Relaxed structures: F

In pure F, every F atom was replaced by Cl or Br. Each began in the structure of F, and the atoms and the lattice relaxed within its symmetry.

F (P21/c), relaxed in rev-vdW-DF2 (Quantum ESPRESSO) (doubtful):
{"group": "P2_1/c", "cell": {"a": 3.747, "b": 3.271, "c": 5.782, "beta": 120.76}, "sites": [["F", "4e", 0.192, 0.5841, 0.6017]]}

F (P21/c), relaxed in r2SCAN+D3(BJ) (VASP) (doubtful: it relaxed to a cell whose proportions differ from the given one's by over 8%):
{"group": "P2_1/c", "cell": {"a": 3.717, "b": 2.974, "c": 5.358, "beta": 117.3}, "sites": [["F", "4e", 0.1938, 0.5662, 0.6041]]}

Cl (P21/c), relaxed in rev-vdW-DF2 (Quantum ESPRESSO):
{"group": "P2_1/c", "cell": {"a": 3.911, "b": 3.99, "c": 7.695, "beta": 117.99}, "sites": [["Cl", "4e", 0.2162, 0.6333, 0.6122]]}

Br (P21/c), unstable to distortion according to a learned potential, relaxed in rev-vdW-DF2 (Quantum ESPRESSO) (doubtful):
{"group": "P2_1/c", "cell": {"a": 4.134, "b": 4.138, "c": 8.249, "beta": 117.52}, "sites": [["Br", "4e", 0.2361, 0.6575, 0.6207]]}

Br (P21/c), unstable to distortion according to a learned potential, relaxed in r2SCAN+D3(BJ) (VASP):
{"group": "P2_1/c", "cell": {"a": 4.134, "b": 4.168, "c": 8.373, "beta": 117.33}, "sites": [["Br", "4e", 0.2297, 0.6468, 0.618]]}
